Crystal record: CsLaTe2 (R-3m)

This crystal was modelled from KLaTe2 (R-3m) by replacing K by Cs.

VASP relaxed the cell in PBEsol, with PBE PAW potentials (Te, Cs_sv, La), a 450 eV cutoff, Gaussian smearing of 0.02 eV, at least 30 steps in each loop of a response to a field. That geometry also served for the hybrid HSE06@PBE (GPAW). A copy was also relaxed with the machine-learned potential MACE-MPA-0+D3(BJ).

Computing times, on virtual CPUs of a shared Intel Xeon server
Method | k-points | One run
PBEsol (VASP) | 8×8×8 | not given
HSE06@PBE (GPAW) | 4×4×4 | 7.6 min on 2 CPUs
MACE-MPA-0+D3(BJ) | n/a | under 1 s on 1 CPU
One run is the wall time to compute the 4-atom cell from scratch, at fixed geometry with those k-points, plus any analysis of its bands, orbitals and charges, which differs between methods.

Spin-orbit coupling is left out of the properties listed below, though the crystal holds Te.

The crystal is trigonal (R-3m). Its primitive cell in extended XYZ format, in Å:
4
Lattice="-4.0609 0 2.3446 4.0609 0 2.3446 1.3536 8.7655 -2.3446" pbc="T T T"
Cs 2.707 4.383 0
Te 0 7.031 0
Te 1.354 1.734 2.345
La 0 0 0

Cs has 6 Te at 3.79 Å; La has 6 Te at 3.22 Å.

Property | PBEsol | HSE06@PBE | MACE-MPA-0+D3(BJ)
Band gap (eV) | 1.50 | 2.13 | n/a
Formation energy (eV/atom) | −1.462 | n/a | −1.480
Volume per atom (Å³) | 41.73 | n/a | 42.57
Bulk modulus (GPa) | 27 | n/a | 27
Harmonic-mean electron mass (m_e) | 0.504 | n/a | n/a
Harmonic-mean hole mass (m_e) | 0.46 | n/a | n/a
Shear modulus (GPa) | 14 | n/a | 15
Debye temperature from elasticity (K) | 158 | n/a | 164
Highest TO phonon at Γ (cm⁻¹) | 140 | n/a | 136

In PBEsol the gap is indirect; the valence edge is mainly Te p; the conduction edge is mainly La d.

At 0 K, PBEsol finds no imaginary vibration at the zone centre.